Relaxed structures: MoSeTe

The amount of Nb in MoSeTe was varied, by putting it in place of one Mo atom (site 2 of 4) in cells of 36 and 12 atoms. In each cell the atoms and the lattice relaxed.

MoSeTe (P3m1), relaxed in rev-vdW-DF2 (VASP):
{"group": "P3m1", "cell": {"a": 3.417, "c": 27.053}, "sites": [["Mo", "1b", "1/3", "2/3", 0.123], ["Mo", "1b", "1/3", "2/3", 0.6238], ["Mo", "1c", "2/3", "1/3", 0.374], ["Mo", "1c", "2/3", "1/3", 0.873], ["Se", "1b", "1/3", "2/3", 0.3134], ["Se", "1b", "1/3", "2/3", 0.4347], ["Se", "1b", "1/3", "2/3", 0.813], ["Se", "1c", "2/3", "1/3", 0.063], ["Te", "1b", "1/3", "2/3", 0.9423], ["Te", "1c", "2/3", "1/3", 0.1922], ["Te", "1c", "2/3", "1/3", 0.5551], ["Te", "1c", "2/3", "1/3", 0.6927]]}

Nb substituting for Mo (site 2 of 4) in MoSeTe (P3m1), 8.33% Nb, spin-polarized, relaxed in rev-vdW-DF2 (VASP):
{"group": "P31m", "cell": {"a": 5.948, "c": 26.801}, "sites": [["Mo", "1a", 0, 0, 0.8725], ["Mo", "2b", "1/3", "2/3", 0.3743], ["Mo", "2b", "1/3", "2/3", 0.8725], ["Mo", "3c", 0, 0.6668, 0.1229], ["Mo", "3c", 0, 0.6669, 0.6239], ["Nb", "1a", 0, 0, 0.3743], ["Se", "1a", 0, 0, 0.0627], ["Se", "2b", "1/3", "2/3", 0.0627], ["Se", "3c", 0, 0.6605, 0.3129], ["Se", "3c", 0, 0.6607, 0.4355], ["Se", "3c", 0, 0.6667, 0.8124], ["Te", "1a", 0, 0, 0.1928], ["Te", "1a", 0, 0, 0.5546], ["Te", "1a", 0, 0, 0.6931], ["Te", "2b", "1/3", "2/3", 0.1927], ["Te", "2b", "1/3", "2/3", 0.5547], ["Te", "2b", "1/3", "2/3", 0.693], ["Te", "3c", 0, 0.6667, 0.9423]]}

Nb substituting for Mo (site 2 of 4) in MoSeTe (P3m1), 25% Nb, relaxed in rev-vdW-DF2 (VASP):
12
Lattice="3.4565 0 0 -1.7283 2.9935 0 0 0 26.7816" pbc="T T T"
Se 1.728 0.998 1.664
Mo 0 1.996 3.266
Te 1.728 0.998 5.131
Se 0 1.996 8.332
Nb 1.728 0.998 10.014
Se 0 1.996 11.689
Te 1.728 0.998 14.888
Mo 0 1.996 16.738
Te 1.728 0.998 18.581
Se 0 1.996 21.773
Mo 1.728 0.998 23.375
Te 0 1.996 25.238
